Relaxed structures: Mg4As2O9

Biaxial strain was applied to Mg4As2O9 in the (0001) plane. Positive strain is tensile. The atoms and the rest of the lattice relaxed, so that the only stress is the imposed one.

Mg4As2O9 (P-3c1), -1.2% biaxial strain in the (0001) plane, relaxed in PBE:
{"group": "P-3c1", "cell": {"a": 5.007, "c": 13.786}, "sites": [["As", "4c", 0, 0, 0.1482], ["Mg", "4d", "1/3", "2/3", 0.021], ["Mg", "4d", "1/3", "2/3", 0.3124], ["O", "6f", 0, 0.2784, 0.25], ["O", "12g", 0.0281, 0.3323, 0.9106]]}

Mg4As2O9 (P-3c1), -2.4% biaxial strain in the (0001) plane, relaxed in PBE:
{"group": "P-3c1", "cell": {"a": 4.946, "c": 13.865}, "sites": [["As", "4c", 0, 0, 0.1487], ["Mg", "4d", "1/3", "2/3", 0.0199], ["Mg", "4d", "1/3", "2/3", 0.3131], ["O", "6f", 0, 0.2801, 0.25], ["O", "12g", 0.0273, 0.3331, 0.9105]]}

Mg4As2O9 (P-3c1), -3.6% biaxial strain in the (0001) plane, relaxed in PBE:
{"group": "P-3c1", "cell": {"a": 4.885, "c": 13.948}, "sites": [["As", "4c", 0, 0, 0.1492], ["Mg", "4d", "1/3", "2/3", 0.0187], ["Mg", "4d", "1/3", "2/3", 0.3138], ["O", "6f", 0, 0.282, 0.25], ["O", "12g", 0.0262, 0.3338, 0.9104]]}

Mg4As2O9 (P-3c1), -3.6% biaxial strain in the (0001) plane, other dimensions held, relaxed in PBE:
{"group": "P-3c1", "cell": {"a": 4.885, "c": 13.712}, "sites": [["As", "4c", 0, 0, 0.1484], ["Mg", "4d", "1/3", "2/3", 0.0186], ["Mg", "4d", "1/3", "2/3", 0.3132], ["O", "6f", 0, 0.2815, 0.25], ["O", "12g", 0.0264, 0.3345, 0.911]]}
